Computed properties of RhPtPb4 (I422)

The starting structure is that of RhPb2 (I4/mcm), with 1/2 of the Rh replaced by Pt in one ordered arrangement.

We optimised the atoms and lattice with plane-wave PBE, keeping the symmetry. For comparison we relaxed it with the machine-learned potential PET-OMAD-S.

Computing times, on virtual CPUs of a shared Intel Xeon (Granite Rapids) server
Method | k-points | One run
PBE | 8×8×8 | 1.8 min on 1 CPU
r2SCAN | 8×8×8 | 1.8 min on 1 CPU
PET-OMAD-S | n/a | under 1 s on 1 CPU
One run is the wall time to compute the 6-atom cell from scratch, at fixed geometry with those k-points, plus any analysis of its bands, orbitals and charges, which differs between methods.

The density of states is a broadened average over interpolated bands, and can be 20% or more from the value at the Fermi level itself. The k-mesh alone can make changes of about 3% in the density of states, so its trend here is hardly resolved.

Tetragonal, I422 (No. 97), with a = 6.945 Å, c = 5.898 Å
Rh 2b (0, 0, 1/2)
Pt 2a (0, 0, 0)
Pb 8j (0.163, 0.337, 1/4)

Formation energy (eV/atom): PBE gives −0.099, PET-OMAD-S gives −0.100
Volume per atom (Å³): PBE gives 23.70, PET-OMAD-S gives 22.40
Bulk modulus (GPa): PBE gives 77, PET-OMAD-S gives 84
Density of states at E_F (states/eV per atom): PBE gives 0.57
Shear modulus (GPa): PBE gives 24, PET-OMAD-S gives 25
Debye temperature from elasticity (K): PBE gives 157, PET-OMAD-S gives 159
Highest phonon at Γ (cm⁻¹): PBE gives 135, PET-OMAD-S gives 143

It has no band gap in PBE, and the states at the Fermi level are mainly Pb p and Rh d.

At 0 K, PBE finds no imaginary vibration at the zone centre.